Monoclinic InGa3AsPSb2 from first principles

InGa3AsPSb2 was derived from InGa3As2Sb2 (Cm; itself made from GaSb by substitution) by replacing 50% of the As by P in an ordered pattern.

Structure relaxed by PBEsol in our DFT code. Relaxed separately: the machine-learned potential SevenNet-0.

Computing times, on virtual CPUs of a shared Intel Xeon (Granite Rapids) server
Method | k-points | One run
PBEsol (our DFT code) | 6×6×3 | 1.9 min on 1 CPU
SCAN (VASP) | 6×6×3 | not given
HSE06 (VASP) | 3×3×2 | not given
SevenNet-0 | n/a | under 1 s on 1 CPU
One run is the wall time to compute the 8-atom cell from scratch, at fixed geometry with those k-points, plus any analysis of its bands, orbitals and charges, which differs between methods.

The formation energy's elemental references include orthorhombic P.

data_InGa3AsPSb2
_symmetry_space_group_name_H-M 'Cm'
_symmetry_Int_Tables_number 8
_cell_length_a 13.935
_cell_length_b 4.198
_cell_length_c 7.264
_cell_angle_alpha 90
_cell_angle_beta 99.89
_cell_angle_gamma 90
loop_
_atom_site_label
_atom_site_fract_x
_atom_site_fract_y
_atom_site_fract_z
Ga1 0.0071 0 0.0202
Ga2 0.4962 0 0.4826
Ga3 0.2568 0 0.7352
P1 0.5534 0 0.19
As1 0.3166 0 0.4421
In1 0.739 0 0.2611
Sb1 0.0647 0 0.6851
Sb2 0.8163 0 0.9335

In has 2 As at 2.61, 1 P at 2.55 and 1 Sb at 2.78 Å.

At 0 K, PBEsol finds no imaginary vibration at the zone centre. Its PBEsol energy of mixing from InGa3As2Sb2 and InGa3P2Sb2 in the Cm structure is +9 meV/atom.

Property | PBEsol | SevenNet-0
Formation energy (eV/atom) | −0.170 | −0.201
Volume per atom (Å³) | 26.16 | 27.38
Bulk modulus (GPa) | 58 | 45

It has no band gap in PBEsol. Local-orbital PBE in the program CP2K has no result, as it failed a test of convergence.